Computed properties of CaAuMnSi2 (I-4m2)

CaAuMnSi2 was built from CaIrCoSi2 (I-4m2) by replacing Co by Mn, then replacing Ir by Au.

How was it computed?
The geometry is from r2SCAN (500 eV cutoff) under symmetry constraints. Values from the hybrid HSE06 and PBEsol follow a separate relaxation.

Computing times, on virtual CPUs of a shared AMD EPYC server
Method | k-points | One run
r2SCAN | 10×10×10 | 2.1 min on 1 CPU
PBEsol | 10×10×10 | 74 s on 1 CPU
r2SCAN+rVV10 | 10×10×10 | 83 s on 1 CPU
HSE06 | 8×8×8 | 68 s on 8 CPUs
HSE03 | 8×8×8 | 69 s on 8 CPUs
PBEsol+DMFT (w2dynamics) | 12×12×12 | not given
One run is the wall time to compute the 5-atom cell from scratch, at fixed geometry with those k-points, plus any analysis of its bands, orbitals and charges, which differs between methods. DMFT's k-points and times are for primitive cells, which can have fewer atoms, and one run covers its bands and all the iterations of its loop.

r2SCAN tends to overstate a metal's moments. The formation energy's elemental references include antiferromagnetic fcc Mn. HSE06 tends to make a metal's bands too wide and its moments too large, so a GGA is often nearer to measurement. Bulk CaAuMnSi2 was computed with parallel spins. At its relaxed geometry under PBEsol, the lower of two antiparallel starts ends within 15 meV per magnetic atom, so the true order is left open. That test may not hold for r2SCAN, which finds much larger moments.

Where are the atoms?
data_CaAuMnSi2
_symmetry_space_group_name_H-M 'I-4m2'
_symmetry_Int_Tables_number 119
_cell_length_a 4.195
_cell_length_b 4.195
_cell_length_c 10.376
_cell_angle_alpha 90
_cell_angle_beta 90
_cell_angle_gamma 90
loop_
_atom_site_label
_atom_site_fract_x
_atom_site_fract_y
_atom_site_fract_z
Si1 0 0 0.387
Ca1 0 0 0
Mn1 0 0.5 0.25
Au1 0.5 0 0.25

What is known of its stability?
At 0 K, r2SCAN finds no imaginary vibration at the zone centre.

What does the calculation predict?
Property | Method and value
Formation energy (eV/atom) | r2SCAN gives −0.536, HSE06 gives −0.474, PBEsol gives −0.453
Spin moment per atom (μB) | r2SCAN gives 0.80, HSE06 gives 0.84, PBEsol gives 0.62
Volume per atom (Å³) | r2SCAN gives 18.26, HSE06 gives 18.68, PBEsol gives 17.36
Bulk modulus (GPa) | HSE06 gives 86, PBEsol gives 95

It has no band gap in r2SCAN. It has none in HSE06 or HSE03 either. Dynamical mean-field theory (PBEsol+DMFT in w2dynamics; U = 6 eV and J = 0.76 eV on Mn d) describes the paramagnet at 600 K. Such results depend on U and J. The paramagnet is a bad metal, in which d electrons of Mn scatter too strongly to form quasiparticles, so it has no mass enhancement. It has unscreened d moments of up to 3.2 μB.